Relaxed structures from a DFT study of Sn on Sc's site in Sc2O3 (Ia-3)

They can include metastable forms and reference structures, such as a clean host or a free molecule. Learned potentials proposed many of the starting structures, and made any amorphous part.

A periodic cell (O96Sc63Sn, atomic moments summing to 0.8 μB), relaxed in r2SCAN:
160
Lattice="-9.8336 -9.8336 0 -9.8336 0 -9.8336 0 -9.8336 -9.8336" pbc="T T T"
O -11.278 -11.145 -18.666
O -13.819 -13.365 -18.376
O -16.035 -15.687 -18.272
Sc -12.648 -14.757 -17.208
Sc -11.97 -9.82 -17.179
Sc -14.75 -12.292 -16.857
Sc -9.836 -7.363 -16.845
O -8.547 -8.893 -16.151
O -16.038 -13.813 -16.146
O -13.468 -10.77 -16.132
O -15.687 -18.271 -16.035
O -13.814 -16.146 -16.038
O -10.772 -11.227 -16.02
O -18.272 -16.036 -15.687
O -13.354 -13.461 -15.688
O -11.224 -8.541 -15.669
Sc -17.208 -12.647 -14.757
Sc -12.292 -16.856 -14.749
Sc -14.748 -14.748 -14.748
Sc -12.29 -11.941 -14.742
Sc -9.831 -9.834 -14.748
Sc -7.377 -7.726 -14.75
O -13.364 -18.377 -13.819
O -16.145 -16.038 -13.813
O -11.224 -13.459 -13.81
O -8.438 -11.124 -13.811
O -13.357 -8.543 -13.812
O -10.77 -16.131 -13.468
O -15.687 -13.354 -13.461
O -13.811 -11.225 -13.46
O -8.893 -8.44 -13.462
O -10.771 -6.308 -13.459
O -13.46 -15.688 -13.355
O -18.376 -13.819 -13.364
O -8.543 -13.813 -13.357
O -6.208 -8.896 -13.359
O -11.118 -10.771 -13.349
Sc -14.756 -17.208 -12.647
Sc -9.83 -12.291 -12.64
Sc -16.855 -14.75 -12.293
Sc -11.941 -14.741 -12.29
Sc -12.639 -9.831 -12.292
Sc -7.725 -9.835 -12.292
Sc -2.821 -9.832 -12.305
Sc -11.94 -4.917 -12.29
Sc -9.819 -17.178 -11.97
Sc -14.741 -12.29 -11.941
Sc -4.916 -12.29 -11.941
Sc -9.833 -7.376 -11.942
O -11.145 -18.665 -11.278
O -8.54 -15.669 -11.223
O -13.459 -13.811 -11.224
O -16.019 -10.772 -11.228
O -6.205 -10.774 -11.229
O -11.121 -8.893 -11.226
O -8.543 -5.857 -11.23
O -10.77 -13.348 -11.118
O -18.665 -11.278 -11.145
O -8.893 -11.227 -11.121
O -13.81 -8.438 -11.124
O -3.997 -8.444 -11.127
O -5.854 -6.309 -11.124
O -10.773 -3.516 -11.121
O -11.226 -16.02 -10.772
O -16.132 -13.468 -10.77
O -6.308 -13.459 -10.771
O -13.348 -11.119 -10.771
O -3.516 -11.121 -10.774
O -8.44 -8.547 -10.775
O -11.228 -6.205 -10.774
Sc -7.362 -16.845 -9.836
Sc -9.834 -14.747 -9.831
Sc -12.291 -12.64 -9.829
Sc -17.179 -11.97 -9.82
Sc -7.375 -11.942 -9.833
Sc -14.748 -9.831 -9.834
Sc -9.833 -9.834 -9.834
Sc -4.92 -9.836 -9.833
Sc -12.292 -7.726 -9.835
Sc -2.488 -7.698 -9.848
Sc -7.376 -7.028 -9.838
Sc -9.833 -4.92 -9.836
Sc -4.917 -4.917 -9.834
Sc -12.305 -2.822 -9.831
O -8.439 -13.462 -8.893
O -11.226 -11.121 -8.893
O -16.151 -8.546 -8.893
O -6.319 -8.549 -8.896
O -13.359 -6.208 -8.896
O -3.535 -6.2 -8.898
O -8.441 -3.648 -8.895
O -8.894 -16.152 -8.547
O -13.813 -13.358 -8.543
O -15.67 -11.223 -8.541
O -5.857 -11.229 -8.543
O -10.774 -8.441 -8.546
O -1.002 -8.389 -8.522
O -8.896 -6.32 -8.55
O -11.124 -13.811 -8.437
O -8.546 -10.775 -8.441
O -13.462 -8.894 -8.439
O -3.648 -8.895 -8.44
O -6.208 -5.857 -8.443
O -11.127 -3.998 -8.444
O -8.522 -1.003 -8.389
Sc -9.834 -12.292 -7.725
Sc -14.75 -7.377 -7.727
Sc -4.926 -7.377 -7.726
Sc -9.848 -2.489 -7.697
Sc -7.726 -14.751 -7.378
Sc -16.846 -9.835 -7.362
Sc -11.942 -9.833 -7.375
Sc -7.028 -9.837 -7.376
Sc -7.726 -4.926 -7.378
Sc -2.811 -4.918 -7.375
Sc -9.837 -7.376 -7.027
Sc -4.911 -2.459 -7.02
O -13.459 -10.771 -6.308
O -8.549 -8.896 -6.319
O -11.124 -5.855 -6.31
O -1.291 -5.848 -6.303
O -6.207 -3.979 -6.313
O -8.896 -13.36 -6.208
O -10.774 -11.228 -6.205
O -5.856 -8.442 -6.208
O -3.98 -6.313 -6.206
O -8.897 -3.536 -6.2
O -6.31 -11.124 -5.855
O -11.23 -8.543 -5.856
O -8.443 -6.208 -5.857
O -3.522 -3.63 -5.854
O -6.303 -1.291 -5.849
Sc -12.29 -11.941 -4.918
Sc -9.836 -9.833 -4.92
Sc -4.917 -9.834 -4.917
Sc -7.377 -7.726 -4.926
Sc -2.459 -7.02 -4.91
Sc -9.834 -4.917 -4.917
Sc -4.919 -4.919 -4.919
Sc 0 -4.917 -4.917
Sc -7.375 -2.811 -4.918
Sc -4.917 0 -4.917
O -8.443 -11.127 -3.998
O -6.313 -6.206 -3.979
O -1.395 -3.632 -3.98
O -8.895 -8.441 -3.648
O -5.853 -3.521 -3.63
O -3.98 -1.396 -3.632
O -11.12 -10.774 -3.517
O -6.199 -8.898 -3.536
O -3.629 -5.854 -3.522
Sc -9.831 -12.305 -2.822
Sc -4.917 -7.375 -2.811
Sc -7.697 -9.847 -2.489
Sc -7.019 -4.91 -2.459
O -3.632 -3.98 -1.395
O -5.848 -6.303 -1.291
O -8.389 -8.522 -1.002
Sc -4.917 -4.917 0
Sn 0 0 0

A periodic cell (O48Sc31Sn, charge +1), relaxed in HSE06:
80
Lattice="0 0 -9.8336 0 9.8336 0 9.8336 0 0" pbc="T T T"
Sc 2.471 2.823 -9.818
O 3.536 1.296 -8.894
O 6.308 3.627 -8.896
O 1.388 6.221 -8.89
O 8.467 8.559 -8.937
O 8.934 1.364 -8.562
O 0.941 3.537 -8.541
O 5.855 6.309 -8.548
O 3.959 8.444 -8.544
O 1.273 8.935 -8.472
O 6.221 0.946 -8.447
O 3.625 3.978 -8.445
O 8.54 5.874 -8.447
Sc 4.92 2.464 -7.724
Sc -0.001 7.344 -7.718
Sc 2.822 0.018 -7.364
Sc 2.111 4.92 -7.372
Sc 7.02 4.923 -7.373
Sc 7.714 0 -7.347
Sc 0.017 2.473 -7.013
Sc 4.909 7.37 -7.024
O 1.295 0.942 -6.299
O 8.545 3.977 -6.312
O 3.622 5.86 -6.304
O 6.205 8.893 -6.312
O 3.977 1.391 -6.209
O 5.859 3.532 -6.212
O 0.938 6.309 -6.208
O 8.886 8.444 -6.224
O 8.444 1.292 -5.876
O 1.39 3.626 -5.857
O 6.301 6.209 -5.863
O 3.523 8.546 -5.859
Sc -0.001 -0.001 -4.919
Sc 4.916 0 -4.919
Sc 2.463 2.112 -4.915
Sc 7.369 2.812 -4.926
Sc 4.916 4.917 -4.919
Sc 9.833 4.916 -4.919
Sc 2.462 7.021 -4.913
Sc 7.368 7.721 -4.923
O 6.308 1.287 -3.979
O 3.531 3.624 -3.976
O 8.441 6.206 -3.981
O 1.388 8.541 -3.962
O 0.945 1.389 -3.614
O 8.893 3.524 -3.63
O 3.972 6.301 -3.626
O 5.854 8.442 -3.63
O 3.627 0.94 -3.527
O 6.208 3.973 -3.535
O 1.286 5.856 -3.527
O 8.537 8.892 -3.539
Sc 4.922 2.463 -2.814
Sc 9.813 7.361 -2.826
Sc 2.117 0 -2.492
Sc 2.81 4.909 -2.466
Sc 7.72 4.913 -2.467
Sc 7.009 9.814 -2.474
Sc 9.832 2.489 -2.121
Sc 4.912 7.369 -2.115
O 8.558 0.898 -1.367
O 1.291 3.96 -1.391
O 6.205 5.854 -1.394
O 3.611 8.887 -1.392
O 5.873 1.389 -1.294
O 3.976 3.524 -1.29
O 8.89 6.296 -1.298
O 0.898 8.469 -1.277
O 1.363 1.274 -0.901
O 8.443 3.612 -0.949
O 3.524 6.205 -0.943
O 6.295 8.537 -0.944
Sc 4.915 0 -0.003
Sn 9.832 0 -0.002
Sc 7.343 2.118 -0.002
Sc 4.916 4.917 -0.002
Sc 9.832 4.916 -0.002
Sc 7.361 7.009 -0.022
Sc 2.488 7.715 -0.003

A periodic cell (O48Sc31Sn, net moment 1 μB), relaxed in HSE06:
80
Lattice="0 0 -9.8336 0 9.8336 0 9.8336 0 0" pbc="T T T"
Sc 7.363 7.014 -9.829
Sc 2.489 7.692 -9.824
O 3.511 1.287 -8.895
O 6.291 3.631 -8.895
O 1.389 6.187 -8.89
O 8.39 8.514 -8.823
O 8.819 1.443 -8.517
O 0.94 3.512 -8.549
O 5.851 6.296 -8.539
O 3.994 8.442 -8.541
O 6.187 0.945 -8.445
O 3.623 3.976 -8.449
O 8.537 5.838 -8.445
O 1.317 8.82 -8.393
Sc 4.905 2.455 -7.729
Sc 9.821 7.343 -7.695
Sc 2.107 4.906 -7.38
Sc 7.018 4.911 -7.374
Sc 2.819 9.826 -7.367
Sc 7.691 0.012 -7.346
Sc 9.826 2.467 -7.016
Sc 4.921 7.372 -7.022
O 1.287 0.941 -6.323
O 8.536 3.981 -6.3
O 3.625 5.853 -6.31
O 6.201 8.893 -6.294
O 3.976 1.386 -6.211
O 5.852 3.525 -6.211
O 0.94 6.292 -6.205
O 8.887 8.442 -6.191
O 1.385 3.625 -5.86
O 6.307 6.207 -5.856
O 3.536 8.537 -5.854
O 8.44 1.296 -5.841
Sc 4.915 -0.001 -4.919
Sc 9.832 0 -4.92
Sc 2.455 2.107 -4.93
Sc 7.37 2.815 -4.914
Sc 4.915 4.916 -4.918
Sc 9.832 4.917 -4.92
Sc 2.461 7.019 -4.924
Sc 7.377 7.725 -4.909
O 6.295 1.296 -3.984
O 3.523 3.625 -3.983
O 8.446 6.208 -3.978
O 1.39 8.538 -3.998
O 0.945 1.39 -3.648
O 8.892 3.542 -3.634
O 3.98 6.309 -3.628
O 5.856 8.446 -3.627
O 3.63 0.94 -3.544
O 6.207 3.979 -3.527
O 1.295 5.851 -3.539
O 8.544 8.892 -3.516
Sc 4.91 2.462 -2.817
Sc 0.006 7.365 -2.822
Sc 7.013 0.006 -2.472
Sc 2.815 4.922 -2.464
Sc 7.724 4.926 -2.458
Sc 2.14 9.82 -2.492
Sc 0.011 2.489 -2.144
Sc 4.926 7.378 -2.11
O 8.513 1.013 -1.446
O 1.294 3.995 -1.395
O 6.208 5.857 -1.389
O 3.645 8.888 -1.392
O 5.837 1.391 -1.298
O 3.98 3.537 -1.299
O 8.89 6.321 -1.29
O 1.011 8.39 -1.321
O 1.442 1.319 -1.016
O 8.441 3.646 -0.948
O 3.54 6.202 -0.943
O 6.32 8.546 -0.944
Sn -0.001 0 -0.003
Sc 4.916 0 -0.002
Sc 7.342 2.141 -0.015
Sc 2.468 2.819 -0.009
Sc -0.001 4.917 -0.003
Sc 4.915 4.916 -0.003

A periodic cell (O48Sc31Sn, charge -1), relaxed in HSE06:
80
Lattice="0 0 -9.8336 0 9.8336 0 9.8336 0 0" pbc="T T T"
Sc 7.367 7.001 -9.806
Sc 2.508 7.673 -9.818
Sc 4.938 9.829 -9.828
O 3.507 1.276 -8.897
O 6.292 3.624 -8.9
O 1.407 6.174 -8.88
O 0.947 3.499 -8.56
O 8.206 8.384 -8.592
O 8.804 1.423 -8.545
O 3.623 3.959 -8.459
O 5.84 6.269 -8.535
O 4.016 8.442 -8.531
O 6.184 0.956 -8.438
O 8.554 5.787 -8.444
O 1.301 8.792 -8.409
Sc 4.905 2.445 -7.734
Sc 9.802 7.356 -7.677
Sc 2.11 4.896 -7.391
Sc 7.02 4.899 -7.381
Sc 2.796 9.81 -7.393
Sc 7.681 0.017 -7.335
Sc 9.819 2.442 -7.048
Sc 4.938 7.373 -7.017
O 1.284 0.939 -6.336
O 8.537 3.967 -6.307
O 3.635 5.844 -6.315
O 6.201 8.895 -6.27
O 3.968 1.376 -6.221
O 5.852 3.521 -6.209
O 0.944 6.283 -6.211
O 8.919 8.443 -6.125
O 1.385 3.614 -5.876
O 6.321 6.206 -5.854
O 3.537 8.528 -5.868
O 8.451 1.304 -5.829
Sc 0.005 0.007 -4.905
Sc 2.454 2.101 -4.939
Sc 7.381 2.818 -4.907
Sc 0.003 4.911 -4.936
Sc 4.925 4.917 -4.919
Sc 2.464 7.011 -4.936
Sc 7.393 7.734 -4.895
Sc 4.908 9.828 -4.925
O 6.278 1.3 -4.003
O 3.529 3.627 -3.992
O 8.456 6.207 -3.984
O 1.399 8.545 -4.05
O 0.964 1.398 -3.661
O 3.633 0.935 -3.552
O 8.903 3.565 -3.644
O 1.309 5.831 -3.567
O 3.99 6.312 -3.629
O 5.86 8.448 -3.627
O 6.214 3.981 -3.523
O 8.557 8.898 -3.487
Sc 4.907 2.455 -2.824
Sc 0.038 7.358 -2.833
Sc 7.01 0.029 -2.476
Sc 2.826 4.93 -2.462
Sc 7.741 4.94 -2.452
Sc 2.167 9.792 -2.478
Sc 0.026 2.5 -2.162
Sc 4.948 7.385 -2.103
O 8.393 1.243 -1.636
O 1.255 8.195 -1.454
O 1.312 4.007 -1.394
O 6.216 5.851 -1.388
O 3.72 8.912 -1.392
O 5.795 1.392 -1.289
O 3.976 3.529 -1.307
O 8.905 6.347 -1.287
O 1.435 1.292 -1.043
O 8.451 3.711 -0.925
O 3.575 6.192 -0.941
O 6.357 8.549 -0.938
Sn 9.693 9.688 -0.148
Sc 7.365 2.158 -0.043
Sc 2.451 2.788 -0.025
Sc 0.015 4.931 -0.006
Sc 4.919 4.899 -0.007

A periodic cell (O48Sc31Sn, charge +1), relaxed in DD-RSH-CAM:
80
Lattice="0 0 -9.8336 0 9.8336 0 9.8336 0 0" pbc="T T T"
Sc 2.47 2.821 -9.816
O 3.542 1.299 -8.892
O 6.303 3.624 -8.895
O 1.383 6.226 -8.888
O 8.479 8.56 -8.941
O 8.938 1.353 -8.563
O 6.225 0.947 -8.453
O 0.943 3.543 -8.537
O 8.537 5.879 -8.452
O 5.858 6.304 -8.546
O 3.955 8.45 -8.542
O 1.272 8.939 -8.483
O 3.623 3.976 -8.45
Sc 4.921 2.465 -7.723
Sc -0.001 7.346 -7.719
Sc 2.821 0.019 -7.365
Sc 2.112 4.922 -7.371
Sc 7.022 4.923 -7.374
Sc 7.715 0 -7.348
Sc 0.018 2.472 -7.014
Sc 4.909 7.37 -7.025
O 1.298 0.944 -6.293
O 8.543 3.974 -6.306
O 3.62 5.862 -6.298
O 6.209 8.892 -6.307
O 3.975 1.386 -6.212
O 5.861 3.538 -6.215
O 0.94 6.304 -6.212
O 8.884 8.449 -6.229
O 8.45 1.294 -5.881
O 1.385 3.624 -5.86
O 6.295 6.212 -5.866
O 3.528 8.544 -5.862
Sc -0.001 -0.001 -4.919
Sc 4.916 0 -4.919
Sc 2.464 2.113 -4.914
Sc 7.369 2.81 -4.926
Sc -0.001 4.916 -4.919
Sc 4.916 4.917 -4.919
Sc 2.462 7.023 -4.913
Sc 7.367 7.72 -4.924
O 6.303 1.29 -3.976
O 3.537 3.621 -3.973
O 8.447 6.209 -3.979
O 1.382 8.539 -3.957
O 0.946 1.383 -3.61
O 8.891 3.529 -3.626
O 3.969 6.295 -3.623
O 5.856 8.447 -3.627
O 3.623 0.941 -3.532
O 6.211 3.97 -3.54
O 1.288 5.859 -3.532
O 8.533 8.89 -3.546
Sc 4.922 2.462 -2.812
Sc 9.812 7.362 -2.825
Sc 2.116 0.001 -2.49
Sc 2.809 4.909 -2.465
Sc 7.718 4.912 -2.468
Sc 7.01 9.813 -2.474
Sc 9.832 2.487 -2.119
Sc 4.911 7.369 -2.117
O 8.559 0.895 -1.356
O 1.293 3.955 -1.385
O 6.208 5.857 -1.389
O 3.606 8.885 -1.386
O 5.878 1.383 -1.296
O 3.973 3.53 -1.292
O 8.889 6.29 -1.302
O 0.894 8.48 -1.276
O 8.448 3.607 -0.951
O 1.352 1.273 -0.897
O 3.528 6.209 -0.944
O 6.289 8.534 -0.946
Sc 4.915 0 -0.003
Sn 9.832 0 -0.002
Sc 7.345 2.117 -0.002
Sc 4.916 4.917 -0.002
Sc 9.832 4.916 -0.002
Sc 7.361 7.01 -0.023
Sc 2.487 7.716 -0.003

A periodic cell (O48Sc31Sn, net moment 1 μB), relaxed in DD-RSH-CAM:
80
Lattice="0 0 -9.8336 0 9.8336 0 9.8336 0 0" pbc="T T T"
Sc 7.366 7.015 -9.832
Sc 2.482 7.697 -9.825
O 3.52 1.291 -8.892
O 6.287 3.625 -8.898
O 1.384 6.19 -8.89
O 8.391 8.512 -8.822
O 6.188 0.946 -8.451
O 8.818 1.44 -8.514
O 0.943 3.521 -8.545
O 3.621 3.973 -8.455
O 5.854 6.293 -8.539
O 3.99 8.448 -8.54
O 8.536 5.841 -8.45
O 1.321 8.818 -8.396
Sc 4.908 2.456 -7.727
Sc 9.82 7.351 -7.702
Sc 7.697 0.011 -7.354
Sc 2.106 4.908 -7.38
Sc 7.018 4.91 -7.377
Sc 2.815 9.828 -7.369
Sc 9.826 2.468 -7.02
Sc 4.921 7.373 -7.021
O 1.29 0.945 -6.315
O 8.535 3.979 -6.294
O 3.622 5.856 -6.305
O 6.206 8.895 -6.292
O 3.971 1.381 -6.214
O 5.856 3.531 -6.212
O 0.937 6.289 -6.21
O 8.886 8.449 -6.192
O 1.38 3.622 -5.863
O 6.302 6.21 -5.86
O 3.54 8.537 -5.858
O 8.448 1.295 -5.844
Sc -0.001 -0.001 -4.918
Sc 4.916 0.001 -4.92
Sc 2.454 2.109 -4.926
Sc 7.373 2.812 -4.914
Sc 4.916 4.917 -4.92
Sc 9.833 4.916 -4.919
Sc 2.458 7.019 -4.926
Sc 7.377 7.726 -4.912
O 6.292 1.296 -3.98
O 3.531 3.624 -3.978
O 8.451 6.211 -3.977
O 1.385 8.537 -3.994
O 0.945 1.386 -3.646
O 8.894 3.544 -3.629
O 3.975 6.301 -3.626
O 5.859 8.453 -3.625
O 3.625 0.938 -3.547
O 6.209 3.977 -3.534
O 1.296 5.856 -3.544
O 8.541 8.889 -3.524
Sc 4.911 2.459 -2.817
Sc 0.003 7.366 -2.82
Sc 7.016 0.005 -2.469
Sc 2.811 4.921 -2.462
Sc 7.726 4.925 -2.458
Sc 2.133 9.823 -2.486
Sc 0.01 2.483 -2.138
Sc 4.924 7.377 -2.111
O 8.511 1.014 -1.443
O 1.294 3.992 -1.387
O 6.21 5.859 -1.384
O 3.642 8.887 -1.389
O 5.84 1.385 -1.298
O 3.977 3.541 -1.3
O 8.889 6.312 -1.293
O 1.014 8.393 -1.324
O 1.439 1.321 -1.017
O 8.447 3.643 -0.949
O 3.544 6.206 -0.942
O 6.311 8.542 -0.946
Sn 9.832 -0.001 -0.002
Sc 7.351 2.135 -0.013
Sc 2.465 2.817 -0.008
Sc 4.916 4.917 -0.002
Sc 9.831 4.916 -0.002
Sc 4.915 9.832 -0.003

A periodic cell (O48Sc31Sn, charge -1), relaxed in DD-RSH-CAM:
80
Lattice="0 0 -9.8336 0 9.8336 0 9.8336 0 0" pbc="T T T"
Sc 7.369 7.006 -9.806
Sc 2.506 7.671 -9.823
Sc 4.936 9.83 -9.831
O 3.512 1.279 -8.894
O 6.285 3.622 -8.899
O 1.4 6.175 -8.88
O 0.95 3.504 -8.557
O 8.213 8.382 -8.589
O 8.801 1.419 -8.542
O 3.621 3.957 -8.464
O 5.844 6.266 -8.533
O 4.011 8.446 -8.53
O 6.184 0.956 -8.444
O 8.551 5.79 -8.45
O 1.304 8.789 -8.412
Sc 4.905 2.444 -7.734
Sc 9.801 7.356 -7.676
Sc 2.11 4.896 -7.391
Sc 7.021 4.899 -7.382
Sc 2.797 9.809 -7.392
Sc 7.679 0.013 -7.337
Sc 9.819 2.444 -7.047
Sc 4.937 7.372 -7.019
O 1.287 0.941 -6.332
O 8.535 3.966 -6.301
O 3.631 5.846 -6.309
O 6.203 8.892 -6.265
O 3.966 1.371 -6.224
O 5.854 3.527 -6.213
O 0.945 6.277 -6.213
O 8.916 8.447 -6.128
O 1.38 3.612 -5.878
O 6.315 6.209 -5.857
O 3.543 8.527 -5.869
O 8.455 1.305 -5.834
Sc 0.005 0.004 -4.907
Sc 2.453 2.101 -4.938
Sc 7.38 2.816 -4.908
Sc 0.004 4.911 -4.934
Sc 4.925 4.917 -4.919
Sc 2.463 7.013 -4.936
Sc 7.393 7.733 -4.895
Sc 4.91 9.829 -4.924
O 6.274 1.302 -3.999
O 3.535 3.623 -3.99
O 8.462 6.211 -3.981
O 1.393 8.543 -4.048
O 0.964 1.392 -3.66
O 3.631 0.936 -3.559
O 8.9 3.57 -3.642
O 1.311 5.835 -3.571
O 3.988 6.305 -3.626
O 5.864 8.454 -3.624
O 6.217 3.979 -3.53
O 8.555 8.896 -3.496
Sc 4.907 2.454 -2.822
Sc 0.039 7.36 -2.828
Sc 7.015 0.029 -2.474
Sc 2.824 4.928 -2.463
Sc 7.74 4.94 -2.452
Sc 2.169 9.791 -2.479
Sc 0.022 2.497 -2.165
Sc 4.949 7.385 -2.104
O 8.391 1.246 -1.629
O 1.258 8.201 -1.457
O 1.313 4.002 -1.389
O 6.22 5.855 -1.382
O 3.717 8.908 -1.388
O 5.798 1.386 -1.292
O 3.975 3.535 -1.309
O 8.904 6.338 -1.29
O 1.431 1.296 -1.046
O 8.456 3.708 -0.929
O 3.58 6.194 -0.943
O 6.348 8.546 -0.939
Sn 9.705 9.7 -0.136
Sc 7.364 2.16 -0.043
Sc 2.452 2.789 -0.026
Sc 0.012 4.928 -0.005
Sc 4.92 4.902 -0.006
